Relaxed structures: Ti2N

In Ti2N, every Ti atom was replaced by Zr or Nb. Each began in the structure of Ti2N, and the atoms and the lattice relaxed within its symmetry.

Ti2N (P42/mnm), relaxed in WC (SIESTA):
{"group": "P4_2/mnm", "cell": {"a": 4.919, "c": 3.016}, "sites": [["N", "2a", 0, 0, 0], ["Ti", "4f", 0.2033, 0.7967, 0.5]]}

Zr2N (P42/mnm), relaxed in SG4 (VASP):
{"group": "P4_2/mnm", "cell": {"a": 5.37, "c": 3.275}, "sites": [["N", "2a", 0, 0, 0], ["Zr", "4f", 0.2036, 0.7964, 0.5]]}

Zr2N (P42/mnm), relaxed in r2SCAN+SOC (our DFT code):
{"group": "P4_2/mnm", "cell": {"a": 5.415, "c": 3.303}, "sites": [["N", "2a", 0, 0, 0], ["Zr", "4f", 0.2034, 0.7966, 0.5]]}

Zr2N (P42/mnm), relaxed in HSE06 (our DFT code):
{"group": "P4_2/mnm", "cell": {"a": 5.394, "c": 3.284}, "sites": [["N", "2a", 0, 0, 0], ["Zr", "4f", 0.2031, 0.7969, 0.5]]}

Zr2N (P42/mnm), relaxed in HISS (our DFT code):
{"group": "P4_2/mnm", "cell": {"a": 5.39, "c": 3.281}, "sites": [["N", "2a", 0, 0, 0], ["Zr", "4f", 0.2028, 0.7972, 0.5]]}

Zr2N (P42/mnm), relaxed in WC (SIESTA):
{"group": "P4_2/mnm", "cell": {"a": 5.385, "c": 3.285}, "sites": [["N", "2a", 0, 0, 0], ["Zr", "4f", 0.2041, 0.7959, 0.5]]}

Nb2N (P42/mnm), unstable to distortion according to a learned potential, relaxed in SG4 (VASP):
{"group": "P4_2/mnm", "cell": {"a": 5.116, "c": 3.064}, "sites": [["N", "2a", 0, 0, 0], ["Nb", "4f", 0.2109, 0.7891, 0.5]]}

Nb2N (P42/mnm), unstable to distortion according to a learned potential, relaxed in r2SCAN+SOC (our DFT code):
{"group": "P4_2/mnm", "cell": {"a": 5.155, "c": 3.09}, "sites": [["N", "2a", 0, 0, 0], ["Nb", "4f", 0.2124, 0.7876, 0.5]]}

Nb2N (P42/mnm), unstable to distortion according to a learned potential, relaxed in HSE06 (our DFT code):
{"group": "P4_2/mnm", "cell": {"a": 5.129, "c": 3.067}, "sites": [["N", "2a", 0, 0, 0], ["Nb", "4f", 0.2127, 0.7873, 0.5]]}

Nb2N (P42/mnm), unstable to distortion according to a learned potential, relaxed in HISS (our DFT code):
{"group": "P4_2/mnm", "cell": {"a": 5.126, "c": 3.049}, "sites": [["N", "2a", 0, 0, 0], ["Nb", "4f", 0.2138, 0.7862, 0.5]]}

Nb2N (P42/mnm), unstable to distortion according to a learned potential, relaxed in WC (SIESTA):
{"group": "P4_2/mnm", "cell": {"a": 5.143, "c": 3.077}, "sites": [["N", "2a", 0, 0, 0], ["Nb", "4f", 0.2112, 0.7888, 0.5]]}

Zr2N (P42/mnm), held on the lattice of Ti2N, relaxed in SG4 (VASP):
{"group": "P4_2/mnm", "cell": {"a": 4.906, "c": 3.004}, "sites": [["N", "2a", 0, 0, 0], ["Zr", "4f", 0.2078, 0.7922, 0.5]]}

Zr2N (P42/mnm), held on the lattice of Ti2N, relaxed in r2SCAN+SOC (our DFT code):
{"group": "P4_2/mnm", "cell": {"a": 4.935, "c": 3.023}, "sites": [["N", "2a", 0, 0, 0], ["Zr", "4f", 0.2077, 0.7923, 0.5]]}

Zr2N (P42/mnm), held on the lattice of Ti2N, relaxed in HSE06 (our DFT code):
{"group": "P4_2/mnm", "cell": {"a": 4.912, "c": 3.001}, "sites": [["N", "2a", 0, 0, 0], ["Zr", "4f", 0.2072, 0.7928, 0.5]]}

Zr2N (P42/mnm), held on the lattice of Ti2N, relaxed in HISS (our DFT code):
{"group": "P4_2/mnm", "cell": {"a": 4.898, "c": 2.987}, "sites": [["N", "2a", 0, 0, 0], ["Zr", "4f", 0.2071, 0.7929, 0.5]]}

Zr2N (P42/mnm), held on the lattice of Ti2N, relaxed in WC (SIESTA):
{"group": "P4_2/mnm", "cell": {"a": 4.919, "c": 3.016}, "sites": [["N", "2a", 0, 0, 0], ["Zr", "4f", 0.2078, 0.7922, 0.5]]}
